Crystal record: Hf4Te7S (P3m1)

This crystal was modelled from HfS2 (P-3m1) by replacing 87.5% of the S by Te in an ordered pattern.

We optimised the atoms and lattice with plane-wave r2SCAN+D3(BJ) in our DFT code, keeping the symmetry. We then ran TM (VASP) on the result. For comparison we relaxed it with rVV10 (our DFT code).

Computing times, on virtual CPUs of a shared AMD EPYC server
Method | k-points | One run
r2SCAN+D3(BJ) (our DFT code) | 5×5×5 | 5.3 min on 1 CPU
r2SCAN+D3(BJ) (VASP) | 5×5×5 | not given
rVV10 (our DFT code) | 5×5×5 | 2.9 min on 1 CPU
TM (VASP) | 5×5×5 | not given
HISS (our DFT code) | 5×5×5 | 10 min on 12 CPUs
HSE06+D3(BJ) (our DFT code) | 5×5×5 | 5.7 min on 12 CPUs
One run is the wall time to compute the 12-atom cell from scratch, at fixed geometry with those k-points, plus any analysis of its bands, orbitals and charges, which differs between methods.

The formation energy's elemental references include the S8 molecule. TM is Tao and Mo's meta-GGA, which comes from an expansion of the density matrix. The density of states is a broadened average over interpolated bands, and can be 20% or more from the value at the Fermi level itself.

data_Hf4Te7S
_symmetry_space_group_name_H-M 'P3m1'
_symmetry_Int_Tables_number 156
_cell_length_a 7.85
_cell_length_b 7.85
_cell_length_c 6.757
_cell_angle_alpha 90
_cell_angle_beta 90
_cell_angle_gamma 120
loop_
_atom_site_label
_atom_site_fract_x
_atom_site_fract_y
_atom_site_fract_z
Te1 0.5005 0.0011 0.2588
Te2 0 0 0.2479
Te3 0.3329 0.1665 0.7345
S1 0.3333 0.6667 0.8028
Hf1 0.1715 0.343 0.991
Hf2 0.6667 0.3333 0.9964

Property | r2SCAN+D3(BJ) | rVV10 | TM
Formation energy (eV/atom) | −1.089 | −0.868 | n/a
Volume per atom (Å³) | 30.05 | 30.63 | n/a
Density of states within 0.4 eV of E_F (states/eV per atom) | 0.17 | 0.24 | 0.22

It has no band gap in r2SCAN+D3(BJ), and the states at the Fermi level are mainly Hf d and Te p.

Its r2SCAN+D3(BJ) energy of mixing from HfS2 and HfTe2 in the P-3m1 structure is +10 meV/atom.